Relaxed structures from a DFT study of interstitial N in Al2O3 (R-3c)

They can include metastable forms and reference structures, such as a clean host or a free molecule. Learned potentials proposed many of the starting structures, and made any amorphous part.

A periodic cell (Al76NO114, atomic moments summing to 0.8 μB), relaxed in r2SCAN:
191
Lattice="7.1392 9.6176 4.3319 11.8987 -1.3739 -4.3319 -4.7595 10.9915 -4.3319" pbc="T T T"
O 7.863 8.151 -7.584
O 5.486 9.732 -7.581
O 8.07 10.991 -7.577
Al 7.139 9.622 -6.739
Al 7.12 6.874 -6.263
Al 4.759 10.996 -6.26
Al 9.522 10.989 -6.253
O 8.144 4.394 -5.874
O 10.983 5.496 -5.411
O 6.102 5.567 -5.389
O 8.793 6.739 -5.421
O 3.978 6.785 -5.406
O 1.64 8.365 -5.416
O 6.404 8.361 -5.415
O 11.168 8.352 -5.413
O 3.834 9.624 -5.416
O 8.597 9.615 -5.414
O 1.652 10.883 -5.415
O 6.41 10.882 -5.417
O 11.171 10.877 -5.412
O 4.033 12.481 -5.418
O 8.795 12.473 -5.407
O 6.224 13.729 -5.394
O 10.982 13.735 -5.408
O 8.799 14.998 -5.403
N 9.181 3.94 -5.068
Al 11.916 4.11 -4.561
Al -0.003 8.249 -4.575
Al 9.515 8.236 -4.579
Al 4.75 8.255 -4.574
Al 2.383 12.366 -4.572
Al 7.143 12.359 -4.566
Al 11.905 12.363 -4.569
Al 9.522 16.487 -4.569
Al 6.952 4.159 -4.526
Al 11.922 1.366 -4.091
Al 4.695 5.538 -4.087
Al -2.389 9.629 -4.103
Al 2.374 9.622 -4.091
Al 7.138 9.613 -4.094
Al 11.897 9.615 -4.09
Al 4.765 13.737 -4.087
Al 9.519 13.738 -4.085
Al 11.891 17.863 -4.091
Al 9.558 5.497 -3.996
O 14.998 15.304 -3.356
O 10.251 1.271 -3.259
O 7.841 5.386 -3.258
O 8.061 8.237 -3.254
O -1.456 8.263 -3.261
O 5.486 9.508 -3.253
O 10.245 9.502 -3.251
O 3.109 11.103 -3.252
O 7.867 11.097 -3.25
O 10.24 17.753 -3.252
O 8.062 0.004 -3.249
O 12.655 2.847 -3.241
O 7.842 2.866 -3.241
O 5.627 4.147 -3.231
O 10.52 4.132 -3.151
O 3.084 5.391 -3.24
O 12.648 5.388 -3.24
O 0.72 6.984 -3.246
O 5.469 6.994 -3.239
O 10.259 6.988 -3.231
O 12.821 8.243 -3.248
O 3.292 8.252 -3.243
O 0.727 9.507 -3.246
O -1.646 11.1 -3.249
O 12.624 11.101 -3.249
O 0.926 12.365 -3.248
O 5.682 12.361 -3.245
O 10.441 12.365 -3.247
O -1.64 13.622 -3.24
O 3.111 13.627 -3.25
O 7.869 13.624 -3.241
O 12.638 13.633 -3.233
O 5.488 15.225 -3.245
O 10.24 15.228 -3.246
O 8.055 16.488 -3.243
O 12.801 16.499 -3.25
Al -2.399 6.925 -2.471
Al 4.749 2.741 -2.397
Al 14.291 2.741 -2.401
Al 9.527 2.75 -2.402
Al 2.369 6.878 -2.398
Al 7.128 6.875 -2.406
Al 11.915 6.869 -2.394
Al 0.002 10.992 -2.405
Al 4.76 10.988 -2.41
Al 9.516 10.986 -2.41
Al 14.277 10.984 -2.415
Al 2.378 15.114 -2.405
Al 7.135 15.11 -2.401
Al 11.877 15.126 -2.402
Al 9.521 19.24 -2.407
Al 16.766 12.221 -1.96
Al 4.763 -0.001 -1.927
Al 2.384 4.123 -1.919
Al 7.142 4.124 -1.907
Al 11.919 4.115 -1.898
Al 0.002 8.245 -1.921
Al 4.755 8.243 -1.925
Al 9.522 8.243 -1.922
Al 14.282 8.243 -1.925
Al 2.381 12.362 -1.926
Al 7.135 12.361 -1.923
Al 11.883 12.363 -1.925
Al -0.001 16.484 -1.925
Al 4.756 16.492 -1.927
Al 9.493 16.495 -1.925
O 4.041 1.482 -1.079
O 1.501 2.721 -1.087
O 6.218 2.75 -1.081
O -0.621 3.955 -1.096
O 4.028 4.008 -1.078
O 8.794 4.013 -1.083
O 1.658 5.608 -1.076
O 6.408 5.607 -1.08
O 11.184 5.613 -1.065
O 15.928 5.604 -1.083
O 3.836 6.869 -1.079
O 8.599 6.865 -1.087
O 13.362 6.869 -1.078
O 1.652 8.134 -1.081
O 6.41 8.13 -1.086
O 11.172 8.133 -1.079
O 15.93 8.124 -1.083
O 4.031 9.723 -1.083
O 8.79 9.723 -1.087
O 13.546 9.722 -1.085
O 15.734 10.945 -1.105
O 1.459 10.989 -1.082
O 6.221 10.98 -1.087
O 10.967 10.985 -1.084
O 4.04 12.239 -1.097
O 8.784 12.246 -1.083
O 13.503 12.232 -1.053
O 1.651 13.849 -1.086
O 6.402 13.848 -1.078
O 11.141 13.854 -1.085
O 3.838 15.113 -1.088
O 8.582 15.114 -1.08
O 1.642 16.372 -1.097
O 6.4 16.376 -1.076
O 4.032 17.989 -1.103
O 6.22 19.24 -1.086
Al 4.746 13.73 -0.256
Al 2.37 17.871 -0.268
Al 2.397 1.365 -0.235
Al 4.758 5.494 -0.237
Al 9.526 5.497 -0.237
Al 2.38 9.616 -0.237
Al 7.143 9.61 -0.244
Al 11.9 9.616 -0.241
Al 16.665 9.604 -0.239
Al 9.502 13.733 -0.242
Al 4.763 2.748 0.246
Al 2.386 6.869 0.247
Al 7.139 6.865 0.24
Al 11.899 6.873 0.246
Al 4.764 10.975 0.232
Al 9.526 10.987 0.236
Al 14.275 10.99 0.235
Al 2.389 15.108 0.247
Al 7.129 15.111 0.249
O 3.318 13.668 1.024
O 5.491 4.23 1.08
O 3.307 5.493 1.088
O 8.063 5.494 1.08
O 5.488 6.757 1.081
O 10.248 6.757 1.083
O 7.87 8.349 1.078
O 3.112 8.352 1.085
O 12.631 8.356 1.085
O 5.686 9.61 1.078
O 10.443 9.617 1.081
O 3.112 10.867 1.077
O 7.883 10.861 1.079
O 12.625 10.878 1.089
O 5.536 12.442 1.071
O 10.247 12.476 1.081
O 8.067 13.733 1.078
O 5.471 14.998 1.103
Al 4.761 8.241 1.924
Al 9.523 8.244 1.92
Al 7.199 12.334 1.927
Al 7.143 9.605 2.403
O 6.213 8.242 3.241
O 8.795 9.506 3.246
O 6.426 11.083 3.252

A periodic cell (Al76NO114, charge +2, atomic moments summing to 0.8 μB), relaxed in r2SCAN:
191
Lattice="7.1392 9.6176 4.3319 11.8987 -1.3739 -4.3319 -4.7595 10.9915 -4.3319" pbc="T T T"
O 7.885 8.145 -7.575
O 5.538 9.738 -7.577
O 8.138 11.02 -7.63
N 9.325 11.294 -6.917
Al 7.148 9.569 -6.68
Al 7.135 6.85 -6.259
Al 4.78 10.99 -6.26
O 8.798 4.233 -5.41
O 6.212 5.486 -5.415
O 10.977 5.519 -5.41
O 8.78 6.742 -5.413
O 4.03 6.75 -5.408
O 6.404 8.339 -5.401
O 1.664 8.362 -5.414
O 11.15 8.382 -5.441
O 3.855 9.621 -5.414
O 1.663 10.88 -5.422
O 6.448 10.89 -5.423
O 11.226 10.913 -5.367
O 4.055 12.475 -5.412
O 10.948 13.741 -5.419
O 6.197 13.777 -5.403
O 8.766 15.067 -5.39
O 8.562 9.553 -5.348
O 8.71 12.635 -5.256
Al 9.494 11.029 -4.941
Al 7.149 4.122 -4.57
Al 11.901 4.163 -4.575
Al 0.009 8.246 -4.583
Al 4.742 8.236 -4.568
Al 9.527 8.176 -4.573
Al 2.409 12.348 -4.581
Al 11.955 12.416 -4.57
Al 9.522 16.54 -4.563
Al 7.047 12.424 -4.536
Al 11.881 1.458 -4.156
Al 4.764 5.498 -4.088
Al 9.514 5.487 -4.09
Al -2.374 9.564 -4.127
Al 2.377 9.615 -4.088
Al 7.109 9.564 -4.056
Al 11.963 9.628 -4.107
Al 4.736 13.764 -4.083
Al 11.914 17.87 -4.091
Al 9.468 13.823 -4.02
O -1.546 11.038 -3.511
O 10.221 9.616 -3.351
O 5.684 4.124 -3.252
O 10.249 7.007 -3.253
O -1.454 8.23 -3.256
O 12.821 8.254 -3.254
O 0.73 9.506 -3.256
O 3.107 11.106 -3.252
O 7.972 11.084 -3.339
O 10.368 12.307 -3.329
O 0.901 12.378 -3.25
O -1.852 13.633 -3.285
O 12.61 13.628 -3.252
O 8.091 0.001 -3.248
O 10.282 1.273 -3.249
O 7.879 2.86 -3.247
O 12.623 2.866 -3.224
O 10.443 4.132 -3.248
O 3.119 5.378 -3.239
O 7.868 5.383 -3.246
O 12.624 5.396 -3.247
O 0.734 6.982 -3.246
O 5.487 6.982 -3.247
O 3.305 8.244 -3.246
O 8.065 8.227 -3.218
O 5.486 9.511 -3.242
O 12.639 11.123 -3.229
O 5.688 12.365 -3.24
O 3.099 13.624 -3.25
O 7.834 13.655 -3.176
O 5.479 15.23 -3.239
O 10.251 15.246 -3.231
O 15.007 15.229 -3.245
O 8.063 16.505 -3.239
O 12.827 16.492 -3.245
O 10.264 17.76 -3.248
Al 4.782 2.743 -2.451
Al -0.069 11.003 -2.458
Al 9.521 2.752 -2.404
Al -2.373 6.868 -2.405
Al 2.378 6.871 -2.405
Al 7.126 6.854 -2.394
Al 11.906 6.89 -2.406
Al 4.753 10.99 -2.398
Al 14.297 10.994 -2.401
Al 2.376 15.111 -2.399
Al 11.9 15.123 -2.397
Al 7.122 15.151 -2.377
Al 9.539 19.238 -2.408
Al 14.228 2.858 -2.321
Al 9.524 10.993 -2.27
Al 4.791 -0.035 -1.952
Al 2.386 4.127 -1.925
Al 7.15 4.127 -1.929
Al 11.868 4.161 -1.918
Al 4.754 8.237 -1.919
Al 9.492 8.215 -1.909
Al 0.007 8.26 -1.94
Al 14.292 8.255 -1.927
Al 2.377 12.357 -1.926
Al 7.125 12.416 -1.883
Al 11.939 12.361 -1.91
Al 16.663 12.372 -1.926
Al -0.005 16.495 -1.92
Al 4.752 16.482 -1.922
Al 9.517 16.496 -1.912
O 6.227 19.188 -1.158
O 4.084 1.502 -1.14
O 1.477 2.72 -1.109
O 6.246 2.739 -1.099
O -0.708 4.032 -1.092
O 8.785 4.015 -1.078
O 1.653 5.603 -1.075
O 6.397 5.596 -1.079
O 11.158 5.636 -1.086
O 15.927 5.612 -1.078
O 3.833 6.864 -1.077
O 8.584 6.855 -1.079
O 13.351 6.895 -1.085
O 1.652 8.135 -1.082
O 6.402 8.125 -1.083
O 15.944 8.139 -1.079
O 11.158 8.164 -1.111
O 4.04 9.732 -1.083
O 8.798 9.724 -1.082
O 13.566 9.737 -1.089
O 1.461 10.992 -1.088
O 6.242 10.992 -1.106
O 10.983 11.004 -1.079
O 15.757 10.994 -1.08
O 4.037 12.253 -1.084
O 8.785 12.253 -1.07
O 13.57 12.259 -1.077
O 11.158 13.833 -1.104
O 1.667 13.854 -1.083
O 6.396 13.867 -1.053
O 3.834 15.115 -1.077
O 8.597 15.123 -1.069
O 1.639 16.368 -1.077
O 6.406 16.379 -1.079
O 4.02 17.96 -1.088
O 4.025 3.983 -1.046
Al 2.447 1.26 -0.465
Al 11.919 9.621 -0.251
Al 4.75 5.495 -0.233
Al 9.511 5.498 -0.234
Al 2.389 9.618 -0.25
Al 7.133 9.606 -0.248
Al 16.677 9.621 -0.24
Al 4.752 13.744 -0.232
Al 9.52 13.753 -0.233
Al 2.372 17.856 -0.245
Al 4.856 2.744 0.17
Al 2.379 6.881 0.239
Al 7.128 6.858 0.244
Al 11.895 6.875 0.24
Al 4.757 10.994 0.241
Al 14.302 10.99 0.239
Al 2.397 15.121 0.246
Al 9.523 10.991 0.285
Al 7.137 15.121 0.257
O 5.465 4.21 1.092
O 3.287 5.496 1.094
O 8.048 5.489 1.088
O 5.478 6.746 1.087
O 10.239 6.75 1.061
O 7.86 8.346 1.06
O 3.108 8.361 1.084
O 12.646 8.358 1.062
O 5.679 9.619 1.08
O 10.447 9.619 1.078
O 3.112 10.883 1.08
O 7.866 10.874 1.073
O 12.646 10.874 1.063
O 5.492 12.471 1.086
O 10.256 12.477 1.084
O 3.306 13.744 1.088
O 8.07 13.739 1.083
O 5.489 15.002 1.096
Al 4.752 8.239 1.926
Al 9.518 8.221 1.891
Al 7.144 12.364 1.895
Al 7.114 9.602 2.38
O 6.217 8.238 3.245
O 8.762 9.464 3.18
O 6.442 11.107 3.267

A periodic cell (Al32NO48, charge +1, atomic moments summing to 1.6 μB), relaxed in r2SCAN:
81
Lattice="-4.7595 -8.2436 0 -9.5189 0 0 -4.7595 -2.7479 -8.6638" pbc="T T T"
Al -14.277 -8.239 -8.403
Al -9.505 -8.227 -8.35
Al -11.89 -4.112 -8.385
Al -7.131 -4.115 -8.387
O -13.348 -9.599 -7.55
O -8.59 -9.607 -7.554
O -15.921 -8.348 -7.569
O -11.162 -8.346 -7.556
O -13.541 -6.751 -7.555
O -8.765 -6.734 -7.568
O -10.959 -5.473 -7.556
O -8.774 -4.211 -7.558
O -11.159 -2.623 -7.561
O -6.397 -2.623 -7.559
O -6.206 -5.484 -7.548
O -13.537 -4.231 -7.538
Al -11.888 -6.851 -6.766
Al -7.121 -6.86 -6.722
Al -9.507 -2.737 -6.723
Al -4.751 -2.748 -6.709
Al -16.652 -9.622 -6.253
Al -9.472 -5.464 -6.251
Al -11.879 -9.601 -6.228
Al -14.253 -5.483 -6.221
O -10.327 -6.895 -5.457
O -15.005 -9.743 -5.408
O -10.22 -9.731 -5.405
O -12.598 -8.095 -5.362
O -7.822 -8.132 -5.4
O -15.199 -6.869 -5.421
O -12.56 -5.61 -5.39
O -7.845 -5.587 -5.387
O -10.221 -3.995 -5.403
O -5.472 -4.011 -5.372
O -12.804 -2.745 -5.396
O -8.049 -2.713 -5.377
Al -14.313 -8.284 -4.64
Al -9.422 -8.29 -4.561
Al -11.87 -4.095 -4.559
Al -7.134 -4.094 -4.543
Al -11.585 -6.842 -4.202
Al -7.127 -6.84 -4.062
Al -9.51 -2.728 -4.066
Al -4.748 -2.737 -4.072
O -13.945 -6.668 -3.443
O -10.863 -8.275 -3.27
O -11.08 -5.326 -3.274
O -6.203 -8.235 -3.211
O -8.761 -6.964 -3.228
O -6.467 -5.32 -3.199
O -8.601 -4.07 -3.211
O -3.826 -4.091 -3.204
O -11.152 -2.833 -3.224
O -6.401 -2.827 -3.22
O -3.988 -1.266 -3.238
O -8.786 -1.159 -3.225
N -12.849 -6.988 -2.836
Al -9.486 -5.475 -2.375
Al -2.383 -1.371 -2.381
Al -7.106 -1.337 -2.389
Al -4.883 -5.278 -2.285
Al -9.491 -8.228 -1.907
Al -11.874 -4.09 -1.905
Al -7.2 -4.061 -1.892
Al -14.34 -8.312 -1.792
O -7.851 -8.339 -1.058
O -10.257 -6.748 -1.081
O -5.473 -6.729 -1.07
O -8.062 -5.475 -1.05
O -12.837 -5.445 -1.05
O -10.243 -4.225 -1.052
O -7.887 -2.599 -1.054
O -3.11 -2.621 -1.059
O -5.673 -1.345 -1.061
O -12.646 -8.365 -1.01
O -5.541 -4.173 -1.018
O -10.459 -1.403 -1.03
Al -11.892 -6.851 -0.209
Al -7.137 -6.853 -0.212
Al -9.52 -2.755 -0.187
Al -4.75 -2.707 -0.212

A periodic cell (Al76NO114, charge +1, atomic moments summing to 1.6 μB), relaxed in r2SCAN:
191
Lattice="7.1392 9.6176 4.3319 11.8987 -1.3739 -4.3319 -4.7595 10.9915 -4.3319" pbc="T T T"
O 7.875 8.123 -7.576
O 5.535 9.703 -7.588
O 8.075 10.992 -7.579
Al 7.162 9.611 -6.734
Al 7.14 6.868 -6.255
Al 4.786 10.988 -6.263
Al 9.524 10.995 -6.253
O 8.804 4.235 -5.428
O 6.218 5.493 -5.412
O 10.978 5.499 -5.408
O 4.033 6.759 -5.413
O 8.788 6.757 -5.413
O 1.647 8.36 -5.42
O 6.415 8.354 -5.412
O 11.171 8.355 -5.41
O 3.84 9.623 -5.42
O 8.604 9.617 -5.417
O 1.628 10.852 -5.362
O 6.42 10.881 -5.414
O 11.172 10.881 -5.413
O 4.018 12.476 -5.435
O 8.795 12.48 -5.413
O 6.221 13.74 -5.413
O 10.98 13.741 -5.411
O 8.794 15.009 -5.406
Al 7.156 4.138 -4.582
Al 11.894 4.131 -4.562
Al 4.764 8.248 -4.574
Al 9.518 8.241 -4.576
Al 2.384 12.371 -4.555
Al 7.146 12.368 -4.571
Al 11.898 12.368 -4.572
Al 9.522 16.492 -4.568
Al 0.008 8.218 -4.549
Al 11.921 1.386 -4.088
Al 4.757 5.511 -4.094
Al 9.523 5.499 -4.091
Al -2.386 9.604 -4.077
Al 2.385 9.608 -4.074
Al 7.138 9.618 -4.092
Al 11.894 9.614 -4.093
Al 4.762 13.741 -4.089
Al 9.522 13.742 -4.086
Al 11.909 17.845 -4.089
O 8.172 -0.053 -3.292
O 10.279 1.262 -3.251
O 7.953 2.901 -3.297
O 7.867 5.393 -3.251
O 10.248 6.982 -3.251
O 5.488 9.508 -3.252
O 10.244 9.502 -3.25
O -1.64 11.1 -3.257
O 7.868 11.104 -3.252
O 5.681 12.365 -3.254
O 3.107 13.629 -3.254
O 12.638 2.87 -3.244
O 5.679 4.143 -3.228
O 10.458 4.135 -3.244
O 3.104 5.397 -3.241
O 12.633 5.393 -3.239
O 0.731 6.981 -3.246
O 5.487 6.989 -3.247
O -1.457 8.239 -3.237
O 3.305 8.246 -3.246
O 8.058 8.246 -3.249
O 12.82 8.255 -3.231
O 0.729 9.5 -3.24
O 3.109 11.104 -3.246
O 12.627 11.1 -3.248
O 0.923 12.365 -3.243
O 10.445 12.368 -3.249
O -1.646 13.63 -3.241
O 7.872 13.63 -3.248
O 12.635 13.623 -3.24
O 5.491 15.227 -3.249
O 10.249 15.227 -3.241
O 15.009 15.222 -3.248
O 8.064 16.499 -3.241
O 12.825 16.478 -3.247
O 10.252 17.752 -3.249
N 6.176 1.234 -2.868
Al 14.282 10.998 -2.462
Al 9.557 2.757 -2.399
Al 14.282 2.756 -2.398
Al -2.38 6.873 -2.404
Al 2.381 6.884 -2.4
Al 7.133 6.875 -2.407
Al 11.898 6.866 -2.409
Al 0.001 10.986 -2.397
Al 4.762 10.992 -2.409
Al 9.513 10.994 -2.417
Al 2.384 15.117 -2.403
Al 7.141 15.113 -2.408
Al 11.9 15.11 -2.404
Al 9.544 19.241 -2.411
Al 4.625 2.955 -2.307
Al 16.698 12.383 -1.956
Al 7.157 4.142 -1.929
Al 11.909 4.129 -1.917
Al 2.307 4.163 -1.917
Al -0.001 8.243 -1.914
Al 9.498 8.237 -1.939
Al 14.292 8.247 -1.921
Al 4.76 8.25 -1.922
Al 2.383 12.364 -1.918
Al 7.142 12.367 -1.927
Al 11.912 12.366 -1.926
Al 0 16.492 -1.913
Al 4.761 16.481 -1.924
Al 9.522 16.49 -1.921
Al 4.692 -0.09 -1.813
O 4.04 1.497 -1.094
O 1.459 2.755 -1.075
O 6.195 2.788 -1.071
O -0.714 4.014 -1.083
O 8.795 4.01 -1.082
O 1.636 5.634 -1.072
O 6.404 5.61 -1.079
O 11.176 5.609 -1.076
O 15.932 5.608 -1.075
O 3.835 6.882 -1.075
O 8.596 6.865 -1.083
O 13.357 6.89 -1.063
O 1.65 8.141 -1.076
O 6.41 8.133 -1.084
O 11.153 8.108 -1.097
O 15.951 8.121 -1.093
O 4.03 9.733 -1.082
O 8.792 9.726 -1.081
O 13.569 9.754 -1.052
O 1.459 10.993 -1.077
O 6.221 10.992 -1.09
O 10.958 10.977 -1.117
O 15.847 10.953 -1.149
O 13.606 12.241 -1.085
O 4.033 12.254 -1.084
O 8.791 12.257 -1.08
O 1.652 13.849 -1.081
O 11.178 13.84 -1.066
O 6.414 13.853 -1.092
O 3.839 15.109 -1.088
O 8.598 15.118 -1.082
O 1.65 16.372 -1.08
O 6.411 16.372 -1.081
O 4.026 17.964 -1.085
O 6.193 19.185 -1.054
O 3.969 4.059 -1.04
Al 11.852 9.565 -0.332
Al 4.767 13.739 -0.255
Al 2.376 1.375 -0.233
Al 4.757 5.524 -0.218
Al 9.523 5.495 -0.24
Al 2.382 9.62 -0.237
Al 7.137 9.618 -0.249
Al 16.754 9.554 -0.25
Al 9.51 13.749 -0.238
Al 2.382 17.854 -0.24
Al 14.589 11.002 0.106
Al 7.141 6.866 0.236
Al 11.902 6.867 0.248
Al 4.77 10.991 0.236
Al 9.504 10.997 0.243
Al 2.384 15.116 0.239
Al 7.134 15.117 0.236
Al 4.762 2.751 0.293
Al 2.379 6.88 0.252
O 12.224 11.185 0.86
O 5.489 4.24 1.092
O 3.302 5.51 1.098
O 8.065 5.497 1.081
O 5.492 6.761 1.086
O 10.254 6.762 1.085
O 3.11 8.361 1.091
O 7.865 8.351 1.076
O 12.62 8.433 1.088
O 5.689 9.617 1.081
O 10.445 9.607 1.095
O 3.112 10.882 1.08
O 7.87 10.875 1.081
O 5.506 12.48 1.064
O 10.181 12.52 1.104
O 3.314 13.74 1.071
O 8.039 13.756 1.088
O 5.489 15.009 1.076
Al 4.766 8.244 1.925
Al 9.494 8.225 1.923
Al 7.141 12.359 1.92
Al 7.155 9.604 2.399
O 6.227 8.236 3.245
O 8.805 9.5 3.248
O 6.455 11.093 3.24

A periodic cell (Al32NO48, charge +1, atomic moments summing to 1.6 μB), relaxed in r2SCAN:
81
Lattice="-4.7595 -8.2436 0 -9.5189 0 0 -4.7595 -2.7479 -8.6638" pbc="T T T"
Al -9.519 -8.273 -8.456
Al -14.298 -8.275 -8.443
Al -11.916 -4.138 -8.432
Al -7.173 -4.124 -8.425
O -13.368 -9.633 -7.59
O -8.607 -9.632 -7.592
O -15.95 -8.372 -7.592
O -11.16 -8.417 -7.614
O -13.583 -6.775 -7.616
O -8.837 -6.779 -7.588
O -11.01 -5.556 -7.6
O -6.295 -5.54 -7.623
O -13.609 -4.245 -7.603
O -8.822 -4.247 -7.577
O -11.191 -2.668 -7.556
O -6.423 -2.663 -7.577
Al -11.913 -7.017 -6.827
Al -7.221 -6.914 -6.75
Al -9.522 -2.748 -6.73
Al -4.77 -2.734 -6.73
Al -14.51 -5.536 -6.366
Al -11.9 -9.665 -6.264
Al -16.657 -9.593 -6.266
Al -9.542 -5.484 -6.241
N -12.296 -4.839 -5.839
O -15.004 -9.724 -5.413
O -10.264 -9.73 -5.414
O -12.629 -8.19 -5.429
O -7.908 -8.126 -5.43
O -15.261 -6.906 -5.44
O -10.522 -6.852 -5.418
O -12.929 -5.897 -5.418
O -7.883 -5.612 -5.422
O -10.153 -3.953 -5.356
O -5.481 -4.028 -5.434
O -8.029 -2.752 -5.404
O -12.826 -2.611 -5.34
Al -14.291 -8.247 -4.583
Al -9.529 -8.249 -4.576
Al -7.132 -4.136 -4.571
Al -11.761 -3.827 -4.414
Al -7.158 -6.878 -4.099
Al -9.419 -2.713 -4.079
Al -4.766 -2.725 -4.08
Al -11.869 -6.935 -4.024
O -6.218 -8.236 -3.254
O -13.54 -6.982 -3.262
O -8.812 -6.977 -3.263
O -11.19 -5.356 -3.289
O -6.4 -5.394 -3.274
O -3.799 -4.094 -3.262
O -10.966 -8.269 -3.231
O -8.577 -4.124 -3.235
O -6.4 -2.868 -3.248
O -11.079 -2.785 -3.168
O -8.767 -1.241 -3.239
O -4.034 -1.25 -3.228
Al -9.525 -5.495 -2.422
Al -4.756 -5.495 -2.429
Al -7.131 -1.395 -2.391
Al -2.384 -1.336 -2.383
Al -9.525 -8.255 -1.916
Al -14.278 -8.25 -1.923
Al -11.914 -4.13 -1.871
Al -7.139 -4.143 -1.933
O -12.63 -8.369 -1.079
O -7.879 -8.36 -1.078
O -10.268 -6.772 -1.093
O -5.491 -6.77 -1.102
O -12.825 -5.513 -1.092
O -8.066 -5.513 -1.091
O -10.258 -4.256 -1.097
O -5.487 -4.249 -1.103
O -7.874 -2.652 -1.094
O -3.124 -2.64 -1.081
O -10.451 -1.367 -1.072
O -5.692 -1.389 -1.071
Al -7.141 -6.889 -0.256
Al -9.53 -2.765 -0.302
Al -11.91 -6.894 -0.237
Al -4.77 -2.766 -0.246
